Relaxed structures: NaTaN2

Films of NaTaN2 with (11-20) faces were cut to different thicknesses. Each has the bulk's composition, and bare surfaces. Indices refer to the conventional cell of the ordered crystal (R-3m). The in-plane lattice was held at the bulk's, and all atoms relaxed.

The (11-20) surface of NaTaN2 (R-3m), 4.7 Å film, relaxed in r2SCAN (VASP):
12
Lattice="5.9092 -0.0112 0 -1.6419 5.156 0 0 0 16.1112" pbc="T T F"
Na 2.955 -0.006 6.306
N 0.65 1.284 6.523
N 3.617 3.861 6.523
Ta -0.821 2.578 6.656
Ta 0 0 8.056
N 4.273 1.422 8.056
Na 2.134 2.572 8.056
N -0.005 3.723 8.056
Ta -0.821 2.578 9.455
N 0.65 1.284 9.589
N 3.617 3.861 9.589
Na 2.955 -0.006 9.805

The (11-20) surface of NaTaN2 (R-3m), 4.7 Å film, relaxed in PBEsol (VASP):
12
Lattice="5.9197 -0.0001 0 -1.6351 5.1347 0 0 0 16.1112" pbc="T T F"
Na 2.96 0 6.297
N 0.653 1.274 6.526
N 3.631 3.861 6.526
Ta -0.818 2.567 6.661
Ta 0 0 8.056
N 4.288 1.428 8.056
Na 2.142 2.567 8.056
N -0.003 3.706 8.056
Ta -0.818 2.567 9.451
N 0.653 1.274 9.585
N 3.631 3.861 9.585
Na 2.96 0 9.815

The (11-20) surface of NaTaN2 (R-3m), 6.2 Å film, relaxed in r2SCAN (VASP):
16
Lattice="5.9092 -0.0112 0 -1.6419 5.156 0 0 0 17.6669" pbc="T T F"
Na 2.955 -0.006 6.32
N 0.671 1.312 6.481
N 3.596 3.833 6.481
Ta -0.821 2.578 6.803
Ta 0 0 7.742
N 4.287 1.339 8.035
Na 2.134 2.572 8.03
N -0.02 3.806 8.035
Na 2.955 -0.006 9.637
N 0.801 1.228 9.632
N 3.467 3.917 9.632
Ta -0.821 2.578 9.925
Ta 0 0 10.864
N 4.417 1.255 11.186
N -0.15 3.89 11.186
Na 2.134 2.572 11.347

The (11-20) surface of NaTaN2 (R-3m), 6.2 Å film, relaxed in PBEsol (VASP):
16
Lattice="5.9197 -0.0001 0 -1.6351 5.1347 0 0 0 17.6669" pbc="T T F"
Na 2.96 0 6.327
N 0.67 1.306 6.492
N 3.614 3.829 6.492
Ta -0.818 2.567 6.81
Ta 0 0 7.769
Na 2.142 2.567 8.017
N 4.3 1.351 8.055
N -0.015 3.784 8.055
Na 2.96 0 9.649
N 0.802 1.216 9.612
N 3.482 3.918 9.612
Ta -0.818 2.567 9.898
Ta 0 0 10.857
N 4.432 1.262 11.174
N -0.147 3.873 11.174
Na 2.142 2.567 11.339

The (11-20) surface of NaTaN2 (R-3m), 7.8 Å film, relaxed in r2SCAN (VASP):
20
Lattice="5.9092 -0.0112 0 -1.6419 5.156 0 0 0 19.2225" pbc="T T F"
Na 2.955 -0.006 6.303
N 0.661 1.295 6.498
N 3.606 3.849 6.498
Ta -0.821 2.578 6.71
Ta 0 0 7.881
N 4.277 1.394 8.029
Na 2.134 2.572 8.028
N -0.01 3.751 8.029
Na 2.955 -0.006 9.611
N 0.727 1.193 9.611
Ta -0.821 2.578 9.611
N 3.54 3.952 9.611
N 4.277 1.394 11.194
Na 2.134 2.572 11.195
N -0.01 3.751 11.194
Ta 0 0 11.342
Ta -0.821 2.578 12.512
N 0.661 1.295 12.725
N 3.606 3.849 12.725
Na 2.955 -0.006 12.92

The (11-20) surface of NaTaN2 (R-3m), 7.8 Å film, relaxed in PBEsol (VASP):
20
Lattice="5.9197 -0.0001 0 -1.6351 5.1347 0 0 0 19.2225" pbc="T T F"
Na 2.96 0 6.302
N 0.663 1.289 6.507
N 3.622 3.846 6.507
Ta -0.818 2.567 6.721
Ta 0 0 7.897
N 4.29 1.399 8.04
Na 2.142 2.567 8.016
N -0.006 3.736 8.04
Na 2.96 0 9.611
N 0.731 1.182 9.611
Ta -0.818 2.567 9.611
N 3.553 3.953 9.611
N 4.29 1.399 11.182
Na 2.142 2.567 11.207
N -0.006 3.736 11.182
Ta 0 0 11.325
Ta -0.818 2.567 12.501
N 0.663 1.289 12.715
N 3.622 3.846 12.715
Na 2.96 0 12.92

The (11-20) surface of NaTaN2 (R-3m), 9.3 Å film, relaxed in r2SCAN (VASP):
24
Lattice="5.9092 -0.0112 0 -1.6419 5.156 0 0 0 20.7781" pbc="T T F"
Na 2.955 -0.006 6.283
N 0.675 1.306 6.47
N 3.592 3.838 6.47
Ta -0.821 2.578 6.753
Ta 0 0 7.752
N 4.283 1.346 7.995
Na 2.134 2.572 8.004
N -0.016 3.799 7.995
Na 2.955 -0.006 9.573
N 0.766 1.216 9.627
N 3.501 3.929 9.627
Ta -0.821 2.578 9.811
Ta 0 0 10.967
N 4.322 1.351 11.152
Na 2.134 2.572 11.205
N -0.055 3.794 11.152
Na 2.955 -0.006 12.774
N 0.805 1.221 12.783
N 3.462 3.924 12.783
Ta -0.821 2.578 13.026
Ta 0 0 14.025
N 4.413 1.26 14.308
N -0.146 3.885 14.308
Na 2.134 2.572 14.495

The (11-20) surface of NaTaN2 (R-3m), 9.3 Å film, relaxed in PBEsol (VASP):
24
Lattice="5.9197 -0.0001 0 -1.6351 5.1347 0 0 0 20.7781" pbc="T T F"
Na 2.96 0 6.301
N 0.675 1.3 6.493
N 3.61 3.834 6.493
Ta -0.818 2.567 6.771
Ta 0 0 7.79
N 4.296 1.356 8.023
Na 2.142 2.567 8.008
N -0.012 3.778 8.023
Na 2.96 0 9.579
N 0.768 1.209 9.623
N 3.517 3.925 9.623
Ta -0.818 2.567 9.8
Ta 0 0 10.978
N 4.334 1.358 11.156
Na 2.142 2.567 11.199
N -0.05 3.777 11.156
Na 2.96 0 12.77
N 0.806 1.211 12.755
N 3.479 3.924 12.755
Ta -0.818 2.567 12.988
Ta 0 0 14.007
N 4.427 1.267 14.285
N -0.142 3.868 14.285
Na 2.142 2.567 14.477
